Relaxed structures: GaAlNAs

Films of GaAlNAs with (100) faces were cut to different thicknesses. Each has the bulk's composition, and bare surfaces. Indices refer to the conventional cell of the ordered crystal (Pmn21). The in-plane lattice was held at the bulk's, and all atoms relaxed.

GaAlNAs (Pmn21), relaxed in r2SCAN:
{"group": "Pmn2_1", "cell": {"a": 3.513, "b": 7.302, "c": 4.865}, "sites": [["Al", "2a", 0, 0.5833, 0.0504], ["As", "2a", 0, 0.8577, 0.7605], ["Ga", "2a", 0, 0.1679, 0.9385], ["N", "2a", 0, 0.4114, 0.7506]]}

GaAlNAs (Pmn21), relaxed in r2SCAN+D4:
{"group": "Pmn2_1", "cell": {"a": 3.499, "b": 7.282, "c": 4.844}, "sites": [["Al", "2a", 0, 0.5831, 0.051], ["As", "2a", 0, 0.8575, 0.7612], ["Ga", "2a", 0, 0.1678, 0.9375], ["N", "2a", 0, 0.4115, 0.7503]]}

The (100) surface of GaAlNAs (Pmn21), 3.5 Å film, relaxed in r2SCAN:
8
Lattice="7.3017 0 0 0 4.865 0 0 0 14.7342" pbc="T T F"
As 0.874 1.416 5.891
N 4.501 1.446 6.956
Al 2.901 2.283 6.975
Ga 6.233 2.153 7.186
Ga 1.069 4.585 7.548
N 2.8 3.878 7.778
Al 4.401 4.715 7.759
As 6.428 3.849 8.844

The (100) surface of GaAlNAs (Pmn21), 3.5 Å film, relaxed in PBEsol:
8
Lattice="7.3394 0 0 0 4.8562 0 0 0 14.7342" pbc="T T F"
As 0.872 1.429 5.882
N 4.53 1.447 6.947
Al 2.911 2.268 6.988
Ga 6.268 2.141 7.209
Ga 1.072 4.569 7.525
Al 4.428 4.696 7.746
N 2.81 3.875 7.787
As 6.467 3.857 8.853

The (100) surface of GaAlNAs (Pmn21), 3.5 Å film, relaxed in r2SCAN+D4:
8
Lattice="7.2824 0 0 0 4.8438 0 0 0 14.7342" pbc="T T F"
As 0.87 1.408 5.88
N 4.492 1.438 6.949
Al 2.892 2.273 6.968
Ga 6.22 2.147 7.182
Ga 1.062 4.569 7.552
N 2.79 3.86 7.785
Al 4.391 4.695 7.766
As 6.412 3.83 8.854

The (100) surface of GaAlNAs (Pmn21), 5.2 Å film, relaxed in r2SCAN:
12
Lattice="7.3017 0 0 0 4.865 0 0 0 16.4684" pbc="T T F"
As 1.044 1.148 5.958
Ga 6.137 1.988 6.632
N 4.36 1.387 6.722
Al 2.908 2.479 6.813
Ga 1.221 0.06 8.234
Al 4.289 0.26 8.234
N 2.883 3.765 8.234
As 6.374 3.803 8.234
N 4.36 1.387 9.746
Al 2.908 2.479 9.655
Ga 6.137 1.988 9.836
As 1.044 1.148 10.51

The (100) surface of GaAlNAs (Pmn21), 5.2 Å film, relaxed in PBEsol:
12
Lattice="7.3394 0 0 0 4.8562 0 0 0 16.4684" pbc="T T F"
As 1.047 1.131 5.959
N 4.379 1.384 6.708
Ga 6.168 1.97 6.651
Al 2.918 2.478 6.812
Ga 1.245 0.076 8.234
Al 4.304 0.269 8.234
N 2.9 3.767 8.234
As 6.417 3.815 8.234
Al 2.918 2.478 9.656
N 4.379 1.384 9.761
Ga 6.168 1.97 9.817
As 1.047 1.131 10.51

The (100) surface of GaAlNAs (Pmn21), 5.2 Å film, relaxed in r2SCAN+D4:
12
Lattice="7.2824 0 0 0 4.8438 0 0 0 16.4684" pbc="T T F"
As 1.042 1.139 5.956
Ga 6.122 1.978 6.63
N 4.348 1.379 6.72
Al 2.898 2.472 6.811
Ga 1.218 0.066 8.234
Al 4.277 0.259 8.234
N 2.874 3.75 8.234
As 6.359 3.786 8.234
N 4.348 1.379 9.748
Al 2.898 2.472 9.657
Ga 6.122 1.978 9.838
As 1.042 1.139 10.513

The (100) surface of GaAlNAs (Pmn21), 6.9 Å film, relaxed in r2SCAN:
16
Lattice="7.3017 0 0 0 4.865 0 0 0 18.2026" pbc="T T F"
As 1.042 1.156 5.895
Ga 6.134 1.918 6.684
N 4.339 1.377 6.817
Al 2.884 2.443 6.908
Ga 1.22 4.81 8.054
As 6.332 3.779 8.152
Al 4.289 0.24 8.258
N 2.914 3.737 8.265
N 4.388 1.305 9.938
Al 3.012 2.672 9.944
As 0.969 1.347 10.051
Ga 6.082 2.378 10.148
Al 4.417 0.01 11.294
N 2.963 3.809 11.386
Ga 1.168 4.35 11.518
As 6.26 3.588 12.307

The (100) surface of GaAlNAs (Pmn21), 6.9 Å film, relaxed in PBEsol:
16
Lattice="7.3394 0 0 0 4.8562 0 0 0 18.2026" pbc="T T F"
As 1.047 1.135 5.902
Ga 6.169 1.892 6.707
N 4.359 1.375 6.801
Al 2.893 2.437 6.913
As 6.376 3.793 8.138
Ga 1.246 4.812 8.075
Al 4.307 0.246 8.258
N 2.934 3.735 8.272
N 4.406 1.307 9.93
Al 3.032 2.674 9.945
As 0.963 1.365 10.064
Ga 6.094 2.384 10.128
Al 4.447 0.009 11.289
N 2.98 3.803 11.402
Ga 1.17 4.32 11.496
As 6.292 3.563 12.3

The (100) surface of GaAlNAs (Pmn21), 6.9 Å film, relaxed in r2SCAN+D4:
16
Lattice="7.2824 0 0 0 4.8438 0 0 0 18.2026" pbc="T T F"
As 1.041 1.147 5.894
Ga 6.12 1.906 6.684
N 4.327 1.369 6.814
Al 2.875 2.435 6.906
Ga 1.218 4.793 8.056
As 6.318 3.764 8.152
Al 4.279 0.24 8.26
N 2.906 3.721 8.268
N 4.377 1.299 9.935
Al 3.004 2.662 9.943
As 0.965 1.342 10.05
Ga 6.065 2.371 10.146
Al 4.407 0.013 11.296
N 2.956 3.791 11.389
Ga 1.163 4.328 11.518
As 6.241 3.569 12.309

The (100) surface of GaAlNAs (Pmn21), 8.7 Å film, relaxed in r2SCAN:
20
Lattice="7.3017 0 0 0 4.865 0 0 0 19.9368" pbc="T T F"
As 1.073 1.149 5.883
Ga 6.132 1.879 6.638
N 4.342 1.351 6.846
Al 2.899 2.427 6.951
Ga 1.231 4.774 8.029
As 6.333 3.769 8.066
Al 4.291 0.24 8.316
N 2.932 3.731 8.317
As 1.012 1.307 9.968
N 4.326 1.282 9.968
Ga 6.083 2.274 9.968
Al 2.984 2.717 9.968
Al 4.291 0.24 11.621
N 2.932 3.731 11.62
As 6.333 3.769 11.871
Ga 1.231 4.774 11.907
Al 2.899 2.427 12.986
N 4.342 1.351 13.091
Ga 6.132 1.879 13.299
As 1.073 1.149 14.054

The (100) surface of GaAlNAs (Pmn21), 8.7 Å film, relaxed in PBEsol:
20
Lattice="7.3394 0 0 0 4.8562 0 0 0 19.9368" pbc="T T F"
As 1.074 1.131 5.888
Ga 6.167 1.853 6.668
N 4.36 1.346 6.831
Al 2.906 2.417 6.958
Ga 1.253 4.768 8.04
As 6.375 3.778 8.063
Al 4.31 0.245 8.317
N 2.952 3.729 8.321
As 1.008 1.323 9.968
N 4.343 1.285 9.968
Ga 6.098 2.275 9.968
Al 3.002 2.717 9.968
Al 4.31 0.245 11.619
N 2.952 3.729 11.616
As 6.375 3.778 11.874
Ga 1.253 4.768 11.897
Al 2.906 2.417 12.979
N 4.36 1.346 13.105
Ga 6.167 1.853 13.269
As 1.074 1.131 14.049

The (100) surface of GaAlNAs (Pmn21), 8.7 Å film, relaxed in r2SCAN+D4:
20
Lattice="7.2824 0 0 0 4.8438 0 0 0 19.9368" pbc="T T F"
As 1.071 1.139 5.886
Ga 6.118 1.869 6.641
N 4.329 1.343 6.846
Al 2.89 2.419 6.951
Ga 1.228 4.755 8.035
As 6.317 3.754 8.071
Al 4.279 0.239 8.319
N 2.924 3.714 8.321
As 1.007 1.305 9.968
N 4.314 1.277 9.968
Ga 6.065 2.264 9.968
Al 2.976 2.706 9.968
Al 4.279 0.239 11.618
N 2.924 3.714 11.616
As 6.317 3.754 11.866
Ga 1.228 4.755 11.902
Al 2.89 2.419 12.985
N 4.329 1.343 13.091
Ga 6.118 1.869 13.296
As 1.071 1.139 14.051
